Relaxed structures: Sc2InAlN4

Shear strain was applied to Sc2InAlN4 between [010] and [100]. The strain is the decrease of the right angle between them, in hundredths of a radian. Indices refer to the conventional cell of the ordered crystal (C2/m). On the hexagonal axes of the simpler crystal in which Al and In aren't told apart, [010] is of the type <11-20>. Only the atoms relaxed in the strained cells.

Sc2InAlN4 (C2/m), +2.25% shear strain between [010] and [100], relaxed in PBE (Quantum ESPRESSO):
{"group": "P-1", "cell": {"a": 3.177, "b": 5.375, "c": 5.521, "alpha": 100.16, "beta": 90.24, "gamma": 105.9}, "sites": [["Al", "1b", 0, 0, 0.5], ["In", "1d", 0.5, 0, 0], ["N", "2i", 0.129, 0.2554, 0.855], ["N", "2i", 0.3751, 0.7625, 0.6105], ["Sc", "2i", 0.2517, 0.4999, 0.2539]]}

Sc2InAlN4 (C2/m), +4.5% shear strain between [010] and [100], relaxed in PBE (Quantum ESPRESSO):
{"group": "P-1", "cell": {"a": 3.177, "b": 5.341, "c": 5.521, "alpha": 100.15, "beta": 90.48, "gamma": 104.71}, "sites": [["Al", "1b", 0, 0, 0.5], ["In", "1d", 0.5, 0, 0], ["N", "2i", 0.1305, 0.2555, 0.855], ["N", "2i", 0.3689, 0.7621, 0.6105], ["Sc", "2i", 0.2533, 0.4998, 0.2539]]}

Sc2InAlN4 (C2/m), +6.75% shear strain between [010] and [100], relaxed in PBE (Quantum ESPRESSO):
{"group": "P-1", "cell": {"a": 3.178, "b": 5.308, "c": 5.521, "alpha": 100.15, "beta": 90.71, "gamma": 103.51}, "sites": [["Al", "1b", 0, 0, 0.5], ["In", "1d", 0.5, 0, 0], ["N", "2i", 0.132, 0.2556, 0.8551], ["N", "2i", 0.3628, 0.7615, 0.6105], ["Sc", "2i", 0.2548, 0.4996, 0.254]]}
